Crystal record: Ag2AlSn (P-6m2)

Ag2AlSn was derived from Au2AlSn (P-6m2; itself made from SnCu by substitution) by replacing Au by Ag.

Method
GPAW relaxed the cell in PBEsol, with GPAW's PBE PAW data sets, plane waves to 550 eV, Gaussian smearing of 0.1 eV. A copy was also relaxed with LDA (VASP).

Computing times, on virtual CPUs of a shared server
Method | k-points | One run
PBEsol (GPAW) | 10×10×6 | 94 s on 2 CPUs
LDA (VASP) | 10×10×6 | not given
SCAN (VASP) | 10×10×6 | not given
One run is the wall time to compute the 4-atom cell from scratch, at fixed geometry with those k-points, plus any analysis of its bands, orbitals and charges, which differs between methods.

A machine-learned potential finds that this structure, once disturbed, distorts and gains at least 45 meV per atom. The density of states is a broadened average over interpolated bands, and can be 20% or more from the value at the Fermi level itself. The orbitals' densities at the program's own Fermi level add up to more than the PBEsol density of states. Two such values in three are over 10% too low, and some by half. The Fermi velocity is from interpolated bands, which at times puts it 10 to 20% too low.

Structure
{"space_group": "P-6m2 (No. 187)", "abc_angstrom": [4.122, 4.122, 5.528], "angles": [90, 90, 120], "sites": [["Al", "1a", 0, 0, 0], ["Sn", "1d", 0.3333, 0.6667, 0.5], ["Ag", "2i", 0.6667, 0.3333, 0.241]]}

Properties
Property | Method and value
Formation energy (eV/atom) | PBEsol gives 0.045, LDA gives 0.020
Volume per atom (Å³) | PBEsol gives 20.34, LDA gives 19.79
Density of states at E_F (states/eV per atom) | PBEsol gives 0.30, LDA gives 0.29
Mean Fermi velocity (10⁵ m/s) | PBEsol gives 11.1, LDA gives 11.2

It has no band gap in PBEsol, and the states at the Fermi level are mainly Ag d, Sn p and Ag p. The machine-learned potential SevenNet-l3i5 has no result, as it relaxes the parent to another structure.

Stability
In PBEsol it is unstable against its elements.